Relaxed structures: In3Al2P2Sb3

In In3Al2P2Sb3, every Al atom was replaced by B or Ga. Each began in the structure of In3Al2P2Sb3, and the atoms and the lattice relaxed within its symmetry.

In3Al2P2Sb3 (R3m), relaxed in GAM (VASP):
{"group": "R3m", "cell": {"a": 4.401, "c": 54.552}, "sites": [["Al", "3a", 0, 0, 0.609], ["Al", "3a", 0, 0, 0.9972], ["In", "3a", 0, 0, 0.2049], ["In", "3a", 0, 0, 0.3895], ["In", "3a", 0, 0, 0.7971], ["P", "3a", 0, 0, 0.3423], ["P", "3a", 0, 0, 0.9539], ["Sb", "3a", 0, 0, 0.152], ["Sb", "3a", 0, 0, 0.5595], ["Sb", "3a", 0, 0, 0.7445]]}

In3Al2P2Sb3 (R3m), relaxed in HISS (our DFT code):
{"group": "R3m", "cell": {"a": 4.294, "c": 53.2}, "sites": [["Al", "3a", 0, 0, 0.0022], ["Al", "3a", 0, 0, 0.392], ["In", "3a", 0, 0, 0.2025], ["In", "3a", 0, 0, 0.6092], ["In", "3a", 0, 0, 0.796], ["P", "3a", 0, 0, 0.0466], ["P", "3a", 0, 0, 0.657], ["Sb", "3a", 0, 0, 0.2547], ["Sb", "3a", 0, 0, 0.4416], ["Sb", "3a", 0, 0, 0.8482]]}

In3Ga2P2Sb3 (R3m), relaxed in r2SCAN (our DFT code):
{"group": "R3m", "cell": {"a": 4.33, "c": 53.621}, "sites": [["Ga", "3a", 0, 0, 0.0024], ["Ga", "3a", 0, 0, 0.3918], ["In", "3a", 0, 0, 0.2027], ["In", "3a", 0, 0, 0.6096], ["In", "3a", 0, 0, 0.7957], ["P", "3a", 0, 0, 0.0466], ["P", "3a", 0, 0, 0.6571], ["Sb", "3a", 0, 0, 0.2548], ["Sb", "3a", 0, 0, 0.4412], ["Sb", "3a", 0, 0, 0.848]]}

In3Ga2P2Sb3 (R3m), relaxed in PBEsol (our DFT code):
{"group": "R3m", "cell": {"a": 4.305, "c": 53.385}, "sites": [["Ga", "3a", 0, 0, 0.0025], ["Ga", "3a", 0, 0, 0.3911], ["In", "3a", 0, 0, 0.2029], ["In", "3a", 0, 0, 0.6101], ["In", "3a", 0, 0, 0.7955], ["P", "3a", 0, 0, 0.0468], ["P", "3a", 0, 0, 0.6575], ["Sb", "3a", 0, 0, 0.2549], ["Sb", "3a", 0, 0, 0.4409], ["Sb", "3a", 0, 0, 0.8478]]}

In3Ga2P2Sb3 (R3m), relaxed in GAM (VASP):
{"group": "R3m", "cell": {"a": 4.442, "c": 54.706}, "sites": [["Ga", "3a", 0, 0, 0.0026], ["Ga", "3a", 0, 0, 0.3914], ["In", "3a", 0, 0, 0.2027], ["In", "3a", 0, 0, 0.61], ["In", "3a", 0, 0, 0.7954], ["P", "3a", 0, 0, 0.0462], ["P", "3a", 0, 0, 0.6568], ["Sb", "3a", 0, 0, 0.2553], ["Sb", "3a", 0, 0, 0.4413], ["Sb", "3a", 0, 0, 0.8482]]}

In3Ga2P2Sb3 (R3m), relaxed in HISS (our DFT code):
{"group": "R3m", "cell": {"a": 4.3, "c": 53.174}, "sites": [["Ga", "3a", 0, 0, 0.6077], ["Ga", "3a", 0, 0, 0.9974], ["In", "3a", 0, 0, 0.2042], ["In", "3a", 0, 0, 0.391], ["In", "3a", 0, 0, 0.7976], ["P", "3a", 0, 0, 0.3433], ["P", "3a", 0, 0, 0.9533], ["Sb", "3a", 0, 0, 0.1519], ["Sb", "3a", 0, 0, 0.5583], ["Sb", "3a", 0, 0, 0.7454]]}

In3Ga2P2Sb3 (R3m), held on the lattice of In3Al2P2Sb3, relaxed in r2SCAN (our DFT code):
{"group": "R3m", "cell": {"a": 4.321, "c": 53.623}, "sites": [["Ga", "3a", 0, 0, 0.0024], ["Ga", "3a", 0, 0, 0.3918], ["In", "3a", 0, 0, 0.2027], ["In", "3a", 0, 0, 0.6097], ["In", "3a", 0, 0, 0.7957], ["P", "3a", 0, 0, 0.0466], ["P", "3a", 0, 0, 0.6571], ["Sb", "3a", 0, 0, 0.2548], ["Sb", "3a", 0, 0, 0.4412], ["Sb", "3a", 0, 0, 0.8479]]}

In3Ga2P2Sb3 (R3m), held on the lattice of In3Al2P2Sb3, relaxed in PBEsol (our DFT code):
{"group": "R3m", "cell": {"a": 4.301, "c": 53.35}, "sites": [["Ga", "3a", 0, 0, 0.6089], ["Ga", "3a", 0, 0, 0.9975], ["In", "3a", 0, 0, 0.2045], ["In", "3a", 0, 0, 0.3899], ["In", "3a", 0, 0, 0.7971], ["P", "3a", 0, 0, 0.3425], ["P", "3a", 0, 0, 0.9532], ["Sb", "3a", 0, 0, 0.1522], ["Sb", "3a", 0, 0, 0.5591], ["Sb", "3a", 0, 0, 0.7451]]}

In3Ga2P2Sb3 (R3m), held on the lattice of In3Al2P2Sb3, relaxed in HISS (our DFT code):
{"group": "R3m", "cell": {"a": 4.295, "c": 53.196}, "sites": [["Ga", "3a", 0, 0, 0.0026], ["Ga", "3a", 0, 0, 0.3923], ["In", "3a", 0, 0, 0.2024], ["In", "3a", 0, 0, 0.609], ["In", "3a", 0, 0, 0.7959], ["P", "3a", 0, 0, 0.0467], ["P", "3a", 0, 0, 0.6567], ["Sb", "3a", 0, 0, 0.2546], ["Sb", "3a", 0, 0, 0.4417], ["Sb", "3a", 0, 0, 0.8481]]}
